Relaxed structures: SrMgCu2Zn2

Films of SrMgCu2Zn2 with (11-20) faces were cut to different thicknesses. Each has the bulk's composition, and bare surfaces. The in-plane lattice was held at the bulk's, and all atoms relaxed.

SrMgCu2Zn2 (P-3m1), relaxed in r2SCAN (VASP):
{"group": "P-3m1", "cell": {"a": 4.312, "c": 7.233}, "sites": [["Cu", "2d", "1/3", "2/3", 0.327], ["Mg", "1b", 0, 0, 0.5], ["Sr", "1a", 0, 0, 0], ["Zn", "2d", "1/3", "2/3", 0.6846]]}

SrMgCu2Zn2 (P-3m1), relaxed in PBEsol (VASP):
{"group": "P-3m1", "cell": {"a": 4.296, "c": 7.125}, "sites": [["Cu", "2d", "1/3", "2/3", 0.3228], ["Mg", "1b", 0, 0, 0.5], ["Sr", "1a", 0, 0, 0], ["Zn", "2d", "1/3", "2/3", 0.6863]]}

The (11-20) surface of SrMgCu2Zn2 (P-3m1), 4.3 Å film, relaxed in r2SCAN (VASP):
12
Lattice="7.2304 0 0 0 7.4686 0 0 0 15.1483" pbc="T T F"
Zn 2.522 0.831 6.216
Mg 3.615 3.734 6.218
Zn 4.708 6.638 6.216
Sr 0 3.734 6.694
Cu 4.826 1.489 6.962
Cu 2.405 5.979 6.962
Cu 2.405 2.245 8.187
Cu 4.826 5.224 8.187
Sr 0 0 8.455
Mg 3.615 0 8.93
Zn 4.708 2.903 8.932
Zn 2.522 4.565 8.932

The (11-20) surface of SrMgCu2Zn2 (P-3m1), 4.3 Å film, relaxed in PBEsol (VASP):
12
Lattice="7.1247 0 0 0 7.4415 0 0 0 15.1483" pbc="T T F"
Zn 2.466 0.835 6.21
Mg 3.562 3.721 6.211
Zn 4.659 6.607 6.21
Sr 0 3.721 6.716
Cu 4.768 1.481 6.956
Cu 2.357 5.96 6.956
Cu 2.357 2.239 8.193
Cu 4.768 5.202 8.193
Sr 0 0 8.433
Mg 3.562 0 8.938
Zn 4.659 2.886 8.938
Zn 2.466 4.556 8.938

The (11-20) surface of SrMgCu2Zn2 (P-3m1), 6.4 Å film, relaxed in r2SCAN (VASP):
18
Lattice="7.2304 0 0 0 7.4686 0 0 0 17.2966" pbc="T T F"
Zn 2.338 1.232 6.498
Sr 0 3.734 6.52
Zn 4.892 6.237 6.498
Cu 4.803 1.234 6.616
Mg 3.615 3.734 6.565
Cu 2.427 6.235 6.616
Sr 0 0 8.648
Mg 3.615 0 8.648
Cu 2.25 2.486 8.648
Zn 5.033 2.53 8.648
Zn 2.197 4.939 8.648
Cu 4.981 4.982 8.648
Cu 4.803 1.234 10.68
Mg 3.615 3.734 10.732
Cu 2.427 6.235 10.68
Zn 2.338 1.232 10.799
Sr 0 3.734 10.777
Zn 4.892 6.237 10.799

The (11-20) surface of SrMgCu2Zn2 (P-3m1), 6.4 Å film, relaxed in PBEsol (VASP):
18
Lattice="7.1247 0 0 0 7.4415 0 0 0 17.2966" pbc="T T F"
Zn 2.289 1.215 6.496
Sr 0 3.721 6.547
Zn 4.835 6.226 6.496
Cu 4.762 1.239 6.609
Mg 3.562 3.721 6.553
Cu 2.363 6.203 6.609
Sr 0 0 8.648
Mg 3.562 0 8.648
Cu 2.196 2.471 8.648
Zn 4.964 2.523 8.648
Zn 2.161 4.919 8.648
Cu 4.928 4.971 8.648
Cu 4.762 1.239 10.688
Sr 0 3.721 10.749
Mg 3.562 3.721 10.744
Cu 2.363 6.203 10.688
Zn 2.289 1.215 10.801
Zn 4.835 6.226 10.801

The (11-20) surface of SrMgCu2Zn2 (P-3m1), 8.6 Å film, relaxed in r2SCAN (VASP):
24
Lattice="7.2304 0 0 0 7.4686 0 0 0 19.445" pbc="T T F"
Zn 2.394 1.173 6.486
Sr 0 3.734 6.515
Zn 4.836 6.295 6.486
Cu 4.838 1.258 6.636
Mg 3.615 3.734 6.57
Cu 2.392 6.21 6.636
Sr 0 0 8.547
Cu 2.271 2.481 8.618
Cu 4.959 4.988 8.618
Zn 5.035 2.52 8.684
Zn 2.195 4.948 8.684
Mg 3.615 0 8.767
Mg 3.615 3.734 10.678
Zn 2.195 1.214 10.761
Cu 4.959 1.253 10.827
Cu 2.271 6.215 10.827
Zn 5.035 6.255 10.761
Sr 0 3.734 10.898
Cu 2.392 2.476 12.809
Cu 4.838 4.993 12.809
Sr 0 0 12.93
Mg 3.615 0 12.875
Zn 4.836 2.561 12.959
Zn 2.394 4.908 12.959

The (11-20) surface of SrMgCu2Zn2 (P-3m1), 8.6 Å film, relaxed in PBEsol (VASP):
24
Lattice="7.1247 0 0 0 7.4415 0 0 0 19.445" pbc="T T F"
Zn 2.345 1.162 6.475
Sr 0 3.721 6.547
Zn 4.779 6.28 6.475
Cu 4.795 1.269 6.628
Mg 3.562 3.721 6.557
Cu 2.329 6.173 6.628
Sr 0 0 8.543
Cu 2.219 2.465 8.614
Cu 4.906 4.976 8.614
Zn 4.973 2.514 8.69
Zn 2.152 4.927 8.69
Mg 3.562 0 8.754
Mg 3.562 3.721 10.691
Zn 2.152 1.207 10.755
Cu 4.906 1.255 10.831
Cu 2.219 6.186 10.831
Zn 4.973 6.235 10.755
Sr 0 3.721 10.902
Cu 2.329 2.452 12.817
Cu 4.795 4.99 12.817
Sr 0 0 12.898
Mg 3.562 0 12.888
Zn 4.779 2.559 12.97
Zn 2.345 4.883 12.97
